Relaxed structures: HfGeO4

Biaxial strain was applied to HfGeO4 in the (110) plane. Positive strain is tensile. The atoms and the rest of the lattice relaxed, so that the only stress is the imposed one.

HfGeO4 (I41/a), relaxed in r2SCAN (VASP):
{"group": "I4_1/a", "origin": 2, "cell": {"a": 4.847, "c": 10.476}, "sites": [["Ge", "4a", 0, 0.25, 0.125], ["Hf", "4b", 0, 0.25, 0.625], ["O", "16f", 0.1737, 0.0192, 0.7929]]}

HfGeO4 (I41/a), relaxed in r2SCAN+rVV10 (VASP):
{"group": "I4_1/a", "origin": 2, "cell": {"a": 4.851, "c": 10.445}, "sites": [["Ge", "4a", 0, 0.25, 0.125], ["Hf", "4b", 0, 0.25, 0.625], ["O", "16f", 0.1754, 0.0195, 0.7919]]}

HfGeO4 (I41/a), -1.2% biaxial strain in the (110) plane, relaxed in r2SCAN (VASP):
{"group": "C2/c", "cell": {"a": 6.773, "b": 10.351, "c": 4.832, "beta": 134.22}, "sites": [["Ge", "4e", 0, 0.1217, 0.25], ["Hf", "4e", 0, 0.3741, 0.75], ["O", "8f", 0.171, 0.2077, 0.152], ["O", "8f", 0.2315, 0.458, 0.3057]]}

HfGeO4 (I41/a), -1.2% biaxial strain in the (110) plane, relaxed in PBEsol (VASP):
{"group": "C2/c", "cell": {"a": 6.766, "b": 10.311, "c": 4.828, "beta": 134.18}, "sites": [["Ge", "4e", 0, 0.1213, 0.25], ["Hf", "4e", 0, 0.3739, 0.75], ["O", "8f", 0.1718, 0.2087, 0.1528], ["O", "8f", 0.2315, 0.459, 0.304]]}

HfGeO4 (I41/a), +1.2% biaxial strain in the (110) plane, relaxed in r2SCAN (VASP):
{"group": "C2/c", "cell": {"a": 6.789, "b": 10.602, "c": 4.844, "beta": 134.27}, "sites": [["Ge", "4e", 0, 0.3779, 0.25], ["Hf", "4e", 0, 0.1256, 0.75], ["O", "8f", 0.1724, 0.2939, 0.1529], ["O", "8f", 0.231, 0.0435, 0.3046]]}

HfGeO4 (I41/a), +1.2% biaxial strain in the (110) plane, relaxed in PBEsol (VASP):
{"group": "C2/c", "cell": {"a": 6.779, "b": 10.562, "c": 4.837, "beta": 134.23}, "sites": [["Ge", "4e", 0, 0.3782, 0.25], ["Hf", "4e", 0, 0.1258, 0.75], ["O", "8f", 0.1728, 0.2928, 0.1531], ["O", "8f", 0.2308, 0.0424, 0.3031]]}

HfGeO4 (I41/a), +2.4% biaxial strain in the (110) plane, relaxed in r2SCAN (VASP):
{"group": "C2/c", "cell": {"a": 6.727, "b": 10.728, "c": 4.844, "beta": 133.57}, "sites": [["Ge", "4e", 0, 0.3806, 0.25], ["Hf", "4e", 0, 0.126, 0.75], ["O", "8f", 0.1717, 0.2949, 0.1521], ["O", "8f", 0.2314, 0.044, 0.3025]]}

HfGeO4 (I41/a), +2.4% biaxial strain in the (110) plane, relaxed in PBEsol (VASP):
{"group": "C2/c", "cell": {"a": 6.713, "b": 10.687, "c": 4.834, "beta": 133.5}, "sites": [["Ge", "4e", 0, 0.3813, 0.25], ["Hf", "4e", 0, 0.1264, 0.75], ["O", "8f", 0.1715, 0.2937, 0.1518], ["O", "8f", 0.2312, 0.0428, 0.3005]]}

HfGeO4 (I41/a), +2.4% biaxial strain in the (110) plane, relaxed in r2SCAN+rVV10 (VASP):
{"group": "C2/c", "cell": {"a": 6.723, "b": 10.696, "c": 4.843, "beta": 133.51}, "sites": [["Ge", "4e", 0, 0.3812, 0.25], ["Hf", "4e", 0, 0.1264, 0.75], ["O", "8f", 0.1724, 0.2938, 0.1524], ["O", "8f", 0.2311, 0.0428, 0.3001]]}

HfGeO4 (I41/a), +2.4% biaxial strain in the (110) plane, other dimensions held, relaxed in r2SCAN (VASP):
{"group": "C2/c", "cell": {"a": 6.855, "b": 10.728, "c": 4.906, "beta": 134.32}, "sites": [["Ge", "4e", 0, 0.3723, 0.25], ["Hf", "4e", 0, 0.1247, 0.75], ["O", "8f", 0.1758, 0.2949, 0.6954], ["O", "8f", 0.2299, 0.0454, 0.6527]]}

HfGeO4 (I41/a), +2.4% biaxial strain in the (110) plane, other dimensions held, relaxed in PBEsol (VASP):
{"group": "C2/c", "cell": {"a": 6.849, "b": 10.687, "c": 4.901, "beta": 134.32}, "sites": [["Ge", "4e", 0, 0.372, 0.25], ["Hf", "4e", 0, 0.1245, 0.75], ["O", "8f", 0.1769, 0.2938, 0.697], ["O", "8f", 0.2295, 0.0443, 0.6526]]}
